Crystal record: Hg2GePbBi4 (I-4)

This crystal was modelled from Hg2GeSiAs4 (I-4) by replacing As by Bi, then replacing Si by Pb.

How was it computed?
The geometry is from r2SCAN (our DFT code, 500 eV cutoff) under symmetry constraints. Values from PBEsol (our DFT code), r2SCAN+SOC (our DFT code) and the machine-learned potential PET-OMAD-S follow a separate relaxation.

Computing times, on virtual CPUs of a shared AMD EPYC server
Method | k-points | One run
r2SCAN (our DFT code) | 8×8×8 | 1.9 min on 2 CPUs
PBEsol (our DFT code) | 8×8×8 | 2.5 min on 1 CPU
r2SCAN+SOC (our DFT code) | 8×8×8 | 1.7 min on 6 CPUs
SCAN+rVV10 (VASP) | 8×8×8 | not given
HSE06 (our DFT code) | 7×7×7 | 75 s on 16 CPUs
PET-OMAD-S | n/a | under 1 s on 1 CPU
One run is the wall time to compute the 8-atom cell from scratch, at fixed geometry with those k-points, plus any analysis of its bands, orbitals and charges, which differs between methods.

The density of states is a broadened average over interpolated bands, and can be 20% or more from the value at the Fermi level itself.

Where are the atoms?
Tetragonal, I-4 (No. 82), with a = 6.725 Å, c = 13.277 Å
Pb 2c (0, 1/2, 1/4)
Ge 2b (0, 0, 1/2)
Bi 8g (0.248, 0.232, 0.3821)
Hg 2a (0, 0, 0), 2d (1/2, 0, 1/4)

What does the calculation predict?
Property | r2SCAN | PBEsol | r2SCAN+SOC | PET-OMAD-S
Formation energy (eV/atom) | 0.174 | 0.204 | 0.131 | 0.209
Volume per atom (Å³) | 37.53 | 36.76 | 38.01 | 36.76
Density of states at E_F (states/eV per atom) | 0.20 | 0.24 | 0.19 | n/a
Highest phonon at Γ (cm⁻¹) | 174 | 174 | n/a | 171

It has no band gap in r2SCAN, and the states at the Fermi level are mainly Bi p. It has none in HSE06 either. r2SCAN-L in the program VASP has no result, as it failed a test of convergence.

What is known of its stability?
At 0 K, r2SCAN finds a vibration that is very soft or unstable. In r2SCAN it is unstable against its elements.